Relaxed structures: TaMoAsP

A uniaxial stress strained TaMoAsP along [100]. Positive strain is tensile. Indices refer to the conventional cell of the ordered crystal (Imm2). The atoms and the rest of the lattice relaxed, so that the only stress is the imposed one.

TaMoAsP (Imm2), relaxed in PBEsol (VASP):
{"group": "Imm2", "cell": {"a": 3.293, "b": 3.365, "c": 11.274}, "sites": [["As", "2b", 0, 0.5, 0.0804], ["Mo", "2b", 0, 0.5, 0.4961], ["P", "2a", 0, 0, 0.8346], ["Ta", "2a", 0, 0, 0.2569]]}

TaMoAsP (Imm2), -0.75% uniaxial strain along [100], relaxed in r2SCAN (VASP):
{"group": "Imm2", "cell": {"a": 3.284, "b": 3.382, "c": 11.425}, "sites": [["As", "2b", 0, 0.5, 0.0807], ["Mo", "2b", 0, 0.5, 0.4962], ["P", "2a", 0, 0, 0.8348], ["Ta", "2a", 0, 0, 0.2563]]}

TaMoAsP (Imm2), -0.75% uniaxial strain along [100], relaxed in PBEsol (VASP):
{"group": "Imm2", "cell": {"a": 3.268, "b": 3.373, "c": 11.299}, "sites": [["As", "2b", 0, 0.5, 0.0806], ["Mo", "2b", 0, 0.5, 0.4963], ["P", "2a", 0, 0, 0.8346], ["Ta", "2a", 0, 0, 0.2565]]}

TaMoAsP (Imm2), +0.75% uniaxial strain along [100], relaxed in r2SCAN (VASP):
{"group": "Imm2", "cell": {"a": 3.334, "b": 3.367, "c": 11.376}, "sites": [["As", "2b", 0, 0.5, 0.0803], ["Mo", "2b", 0, 0.5, 0.4959], ["P", "2a", 0, 0, 0.8347], ["Ta", "2a", 0, 0, 0.2571]]}

TaMoAsP (Imm2), +0.75% uniaxial strain along [100], relaxed in PBEsol (VASP):
{"group": "Imm2", "cell": {"a": 3.317, "b": 3.357, "c": 11.249}, "sites": [["As", "2b", 0, 0.5, 0.0802], ["Mo", "2b", 0, 0.5, 0.496], ["P", "2a", 0, 0, 0.8345], ["Ta", "2a", 0, 0, 0.2573]]}

TaMoAsP (Imm2), +1.5% uniaxial strain along [100], relaxed in r2SCAN (VASP):
{"group": "Imm2", "cell": {"a": 3.359, "b": 3.36, "c": 11.351}, "sites": [["As", "2b", 0, 0.5, 0.0802], ["Mo", "2b", 0, 0.5, 0.4957], ["P", "2a", 0, 0, 0.8347], ["Ta", "2a", 0, 0, 0.2574]]}

TaMoAsP (Imm2), +1.5% uniaxial strain along [100], relaxed in PBEsol (VASP):
{"group": "Imm2", "cell": {"a": 3.342, "b": 3.349, "c": 11.224}, "sites": [["As", "2b", 0, 0.5, 0.08], ["Mo", "2b", 0, 0.5, 0.4958], ["P", "2a", 0, 0, 0.8345], ["Ta", "2a", 0, 0, 0.2577]]}

TaMoAsP (Imm2), +1.5% uniaxial strain along [100], other dimensions held, relaxed in r2SCAN (VASP):
{"group": "Imm2", "cell": {"a": 3.359, "b": 3.374, "c": 11.401}, "sites": [["As", "2b", 0, 0.5, 0.0802], ["Mo", "2b", 0, 0.5, 0.4957], ["P", "2a", 0, 0, 0.8347], ["Ta", "2a", 0, 0, 0.2573]]}

TaMoAsP (Imm2), +1.5% uniaxial strain along [100], other dimensions held, relaxed in PBEsol (VASP):
{"group": "Imm2", "cell": {"a": 3.342, "b": 3.365, "c": 11.274}, "sites": [["As", "2b", 0, 0.5, 0.0801], ["Mo", "2b", 0, 0.5, 0.4958], ["P", "2a", 0, 0, 0.8345], ["Ta", "2a", 0, 0, 0.2576]]}
